Relaxed structures: Mg2ZnS3

In Mg2ZnS3, one Mg atom in 12 (site 2 of 2) was replaced by In, Sb or Bi. All runs used one cell of 36 atoms, in which the atoms and the lattice relaxed.

In substituting for Mg (site 2 of 2) in Mg2ZnS3 (Cc), 1 in 12, spin-polarized, relaxed in HSE06:
36
Lattice="1.1282 -5.9719 6.4863 1.1366 5.9829 6.495 -9.1208 -0.0018 6.5246" pbc="T T T"
Mg -1.173 -0.986 3.291
S -2.332 1.031 4.053
Zn -5.648 -0.936 6.45
Mg -2.264 -3.012 6.502
Mg -2.266 1.018 6.508
Mg 1.122 -5.005 6.572
Zn 1.139 -0.923 6.587
S 0.049 -2.91 7.293
S -3.435 -0.997 7.27
S -3.385 3.054 7.299
S -0.042 4.944 7.34
S -6.796 0.925 7.388
S 0.024 0.98 7.429
Zn -3.414 -4.984 9.726
In -7.022 -2.952 9.684
Mg -0.019 -2.944 9.74
Mg -3.438 -1.014 9.716
Mg -3.403 3.02 9.749
Zn -6.824 1.024 9.774
Zn -0.037 0.954 9.8
S -4.531 -3.055 10.538
S -4.58 0.994 10.487
S -7.957 2.937 10.542
S -1.16 -0.954 10.631
S -1.099 2.927 10.56
S -4.503 5.064 10.575
S -8.04 -0.738 10.76
Mg -4.518 0.956 12.929
Mg -4.573 -3.019 12.999
Zn -1.135 -0.981 13.013
Mg -7.978 2.966 12.993
S -5.598 3.05 13.534
S -5.724 -0.996 13.798
S -2.237 0.947 13.847
Mg -5.687 -1.034 16.25
S -6.963 0.818 17.166

In substituting for Mg (site 2 of 2) in Mg2ZnS3 (Cc), 1 in 12, spin-polarized, relaxed in PBEsol:
36
Lattice="1.1354 -5.9377 6.442 1.1423 5.9488 6.451 -9.0705 -0.0005 6.4623" pbc="T T T"
Mg -1.165 -0.988 3.257
S -2.318 1.025 4.008
Zn -5.619 -0.924 6.405
Mg 1.128 -4.969 6.517
Mg -2.247 -3.003 6.455
Zn 1.144 -0.916 6.533
Mg -2.246 1.012 6.456
S 0.066 -2.873 7.228
S -3.429 -0.994 7.202
S -3.347 3.055 7.24
S -6.756 0.903 7.337
S -0.047 4.916 7.268
S 0.038 0.954 7.384
In -6.926 -2.922 9.625
Mg -3.399 -1.002 9.643
Zn -3.369 -4.969 9.653
Mg 0 -2.915 9.669
Zn -0.025 0.946 9.725
Zn -6.782 1.007 9.689
Mg -3.378 3.012 9.682
S -4.567 0.993 10.402
S -7.895 2.904 10.442
S -4.45 -3.058 10.458
S -1.074 2.891 10.475
S -4.466 5.054 10.515
S -1.129 -0.928 10.569
S -7.983 -0.737 10.667
Mg -4.481 0.954 12.839
Mg -4.524 -3.011 12.908
Zn -1.111 -0.968 12.919
Mg -7.93 2.939 12.886
S -5.558 3.052 13.452
S -5.696 -0.995 13.677
S -2.204 0.924 13.761
Mg -5.634 -1.02 16.122
S -6.917 0.843 17.003

In substituting for Mg (site 2 of 2) in Mg2ZnS3 (Cc), 1 in 12, spin-polarized, relaxed in r2SCAN:
36
Lattice="1.1297 -5.9595 6.4694 1.1368 5.972 6.4796 -9.0985 0.0001 6.5032" pbc="T T T"
Mg -1.17 -0.985 3.281
S -2.33 1.031 4.037
Zn -5.633 -0.93 6.432
Mg -2.256 -3.009 6.484
Mg -2.258 1.017 6.49
Mg 1.124 -4.992 6.553
Zn 1.14 -0.917 6.571
S -3.432 -0.996 7.244
S 0.057 -2.895 7.269
S -3.37 3.058 7.277
S -0.045 4.934 7.316
S -6.777 0.914 7.373
S 0.03 0.971 7.417
Zn -3.398 -4.979 9.698
In -6.995 -2.935 9.66
Mg -0.013 -2.932 9.713
Mg -3.426 -1.01 9.688
Zn -6.806 1.021 9.746
Mg -3.392 3.019 9.724
Zn -0.036 0.949 9.775
S -4.505 -3.057 10.508
S -4.575 0.994 10.455
S -7.931 2.928 10.505
S -1.088 2.913 10.529
S -1.151 -0.944 10.61
S -4.486 5.064 10.554
S -8.021 -0.721 10.738
Mg -4.502 0.956 12.895
Mg -4.556 -3.017 12.965
Zn -1.126 -0.974 12.979
Mg -7.956 2.958 12.955
S -5.576 3.054 13.492
S -5.713 -0.994 13.754
S -2.223 0.939 13.817
Mg -5.666 -1.026 16.203
S -6.948 0.821 17.112

Sb substituting for Mg (site 2 of 2) in Mg2ZnS3 (Cc), 1 in 12, spin-polarized, relaxed in HSE06:
36
Lattice="1.1426 -5.9753 6.4929 1.1414 5.9722 6.4903 -9.1549 -0.0006 6.5181" pbc="T T T"
Mg -1.176 -1.002 3.27
S -2.318 1.012 4.049
Zn -5.624 -0.917 6.444
Mg -2.259 -3.019 6.516
Mg -2.259 1.009 6.502
S 0.068 -2.914 7.298
S -3.427 -1.001 7.277
S -3.376 3.043 7.306
S -0.035 4.954 7.312
S -6.8 0.922 7.393
S 0.038 0.966 7.431
Sb -7.472 -2.916 9.537
Mg -3.462 -1.07 9.732
Zn -3.407 -4.946 9.759
Mg -0.002 -2.963 9.751
Zn -0.075 0.922 9.799
Zn -6.805 1.052 9.774
Mg -3.399 3.007 9.751
S -4.53 -3.077 10.545
S -4.575 0.978 10.491
S -7.978 2.946 10.534
S -1.165 -0.981 10.631
S -1.093 2.909 10.568
S -4.493 5.054 10.572
S -8.089 -0.671 10.793
Mg -4.488 0.927 12.933
Mg -4.545 -3.032 12.963
Zn -1.129 -0.991 13.012
Mg -8.005 2.963 12.995
Mg -7.987 -4.994 13.114
Zn -7.975 -0.935 13.152
S -5.595 3.036 13.462
S -5.715 -1.01 13.805
S -2.218 0.931 13.858
Mg -5.655 -1.044 16.253
S -7.009 0.784 17.167

Sb substituting for Mg (site 2 of 2) in Mg2ZnS3 (Cc), 1 in 12, spin-polarized, relaxed in PBEsol:
36
Lattice="1.1397 -5.9476 6.4457 1.1396 5.9437 6.4422 -9.0842 -0.0018 6.4611" pbc="T T T"
Mg -1.154 -1.011 3.236
S -2.309 1.007 4.001
Zn -5.57 -0.903 6.398
Mg -2.227 1.009 6.447
Mg -2.235 -3.013 6.468
S 0.088 -2.877 7.235
S -3.401 -0.995 7.211
S -3.344 3.046 7.232
S -0.046 4.933 7.237
S -6.738 0.898 7.349
S 0.054 0.947 7.396
Sb -7.421 -2.885 9.46
Zn -3.372 -4.932 9.681
Mg 0.009 -2.939 9.681
Mg -3.448 -1.078 9.655
Zn -0.068 0.906 9.73
Zn -6.75 1.046 9.7
Mg -3.368 2.997 9.674
S -4.54 -3.095 10.428
S -4.546 0.973 10.402
S -7.899 2.921 10.454
S -1.068 2.872 10.48
S -4.44 5.047 10.507
S -1.16 -0.967 10.562
S -8.019 -0.635 10.727
Mg -4.436 0.916 12.837
Mg -4.511 -3.034 12.85
Zn -1.112 -0.984 12.91
Mg -7.924 2.944 12.914
Mg -7.918 -4.965 13.007
Zn -7.902 -0.921 13.048
S -5.512 3.039 13.36
S -5.671 -1.015 13.686
S -2.178 0.908 13.77
Mg -5.592 -1.041 16.127
S -6.959 0.778 17.019

Sb substituting for Mg (site 2 of 2) in Mg2ZnS3 (Cc), 1 in 12, spin-polarized, relaxed in r2SCAN:
36
Lattice="1.143 -5.9646 6.4743 1.1401 5.9631 6.4734 -9.1292 0.0016 6.4964" pbc="T T T"
Mg -1.168 -1.004 3.259
S -2.315 1.011 4.03
Zn -5.603 -0.909 6.425
Mg -2.248 -3.016 6.498
Mg -2.249 1.011 6.482
S 0.078 -2.897 7.272
S -3.42 -0.998 7.25
S -3.363 3.048 7.279
S -0.042 4.948 7.284
S -6.778 0.91 7.379
S 0.043 0.96 7.421
Sb -7.457 -2.896 9.506
Zn -3.39 -4.945 9.727
Mg 0.003 -2.952 9.723
Mg -3.457 -1.069 9.701
Zn -6.786 1.053 9.748
Mg -3.387 3.005 9.723
Zn -0.074 0.915 9.775
S -4.515 -3.085 10.507
S -4.567 0.978 10.456
S -7.949 2.941 10.501
S -1.083 2.894 10.536
S -4.474 5.055 10.549
S -1.163 -0.974 10.606
S -8.065 -0.644 10.775
Mg -4.532 -3.032 12.926
Mg -4.468 0.925 12.896
Zn -1.122 -0.986 12.973
Mg -7.976 2.96 12.962
Mg -7.962 -4.98 13.071
Zn -7.949 -0.923 13.114
S -5.561 3.041 13.416
S -5.701 -1.008 13.759
S -2.202 0.923 13.825
Mg -5.631 -1.037 16.204
S -6.994 0.782 17.111

Bi substituting for Mg (site 2 of 2) in Mg2ZnS3 (Cc), 1 in 12, spin-polarized, relaxed in HSE06:
36
Lattice="1.1486 -5.9878 6.5016 1.1464 5.9813 6.496 -9.1633 -0.0014 6.5191" pbc="T T T"
Mg -1.186 -1.002 3.28
S -2.317 1.016 4.053
Zn -5.629 -0.915 6.434
Mg -2.259 -3.026 6.525
Mg -2.259 1.009 6.509
Mg 1.142 2.968 6.467
Mg 1.167 -5.014 6.614
S 0.072 -2.921 7.301
S -3.433 -1.004 7.278
S -3.37 3.047 7.319
S -0.038 4.954 7.328
S -6.807 0.921 7.394
S 0.039 0.97 7.445
Bi -7.421 -2.928 9.56
Mg -3.45 -1.067 9.736
Zn -3.392 -4.965 9.762
Mg -0.001 -2.968 9.756
Zn -0.071 0.919 9.815
Zn -6.813 1.057 9.778
Mg -3.396 3.009 9.764
S -4.578 0.975 10.488
S -7.99 2.951 10.527
S -4.474 -3.083 10.576
S -1.161 -0.986 10.643
S -1.089 2.91 10.582
S -4.493 5.065 10.568
S -8.119 -0.636 10.809
Mg -4.489 0.926 12.931
Mg -4.534 -3.039 12.991
Zn -1.124 -0.997 13.026
Zn -7.983 -0.932 13.161
S -5.604 3.042 13.423
S -5.717 -1.011 13.811
S -2.218 0.93 13.867
Mg -5.654 -1.056 16.263
S -7.028 0.736 17.201

Bi substituting for Mg (site 2 of 2) in Mg2ZnS3 (Cc), 1 in 12, spin-polarized, relaxed in PBEsol:
36
Lattice="1.1459 -5.9593 6.4558 1.1419 5.9496 6.4476 -9.0986 -0.0015 6.4654" pbc="T T T"
Mg -1.171 -1.01 3.248
S -2.308 1.012 4.007
Zn -5.582 -0.903 6.391
Mg -2.238 -3.019 6.478
Mg -2.231 1.008 6.456
Mg 1.165 -4.984 6.568
S 0.09 -2.884 7.239
S -3.411 -0.998 7.212
S -3.342 3.048 7.248
S -0.052 4.927 7.254
S -6.751 0.896 7.352
S 0.053 0.949 7.41
Bi -7.372 -2.894 9.495
Zn -3.357 -4.952 9.686
Mg 0.009 -2.943 9.687
Mg -3.437 -1.071 9.659
Zn -0.067 0.903 9.746
Zn -6.765 1.048 9.706
Mg -3.372 2.997 9.689
S -4.557 0.969 10.401
S -7.918 2.926 10.446
S -4.475 -3.099 10.464
S -1.07 2.87 10.496
S -4.446 5.056 10.504
S -1.157 -0.971 10.577
S -8.061 -0.602 10.747
Mg -4.443 0.915 12.837
Mg -4.505 -3.041 12.885
Zn -1.111 -0.991 12.926
Mg -7.948 2.944 12.904
Zn -7.917 -0.92 13.063
S -5.53 3.042 13.321
S -5.68 -1.016 13.695
S -2.183 0.904 13.78
Mg -5.598 -1.05 16.14
S -6.987 0.731 17.06

Bi substituting for Mg (site 2 of 2) in Mg2ZnS3 (Cc), 1 in 12, spin-polarized, relaxed in r2SCAN:
36
Lattice="1.1483 -5.9778 6.4853 1.1443 5.9695 6.4784 -9.141 -0.0007 6.4998" pbc="T T T"
Mg -1.178 -1.005 3.271
S -2.314 1.014 4.036
Zn -5.613 -0.91 6.417
Mg -2.25 -3.024 6.507
Mg -2.251 1.01 6.49
Mg 1.165 -5.004 6.597
S 0.08 -2.905 7.277
S -3.428 -1.003 7.252
S -3.361 3.05 7.293
S -0.047 4.944 7.301
S -6.789 0.908 7.381
S 0.043 0.961 7.436
Bi -7.404 -2.913 9.536
Zn -3.377 -4.962 9.735
Mg 0.003 -2.959 9.731
Mg -3.446 -1.066 9.706
Mg -3.388 3.006 9.736
Zn -0.072 0.91 9.792
Zn -6.797 1.055 9.753
S -4.46 -3.091 10.539
S -4.573 0.973 10.455
S -7.964 2.942 10.496
S -4.476 5.064 10.545
S -1.16 -0.98 10.621
S -1.082 2.893 10.55
S -8.096 -0.617 10.793
Mg -4.473 0.922 12.896
Mg -4.525 -3.042 12.955
Zn -1.121 -0.994 12.991
Mg -7.996 2.959 12.956
Zn -7.96 -0.925 13.128
S -5.576 3.045 13.379
S -5.707 -1.012 13.769
S -2.205 0.919 13.836
Mg -5.635 -1.052 16.219
S -7.019 0.73 17.151
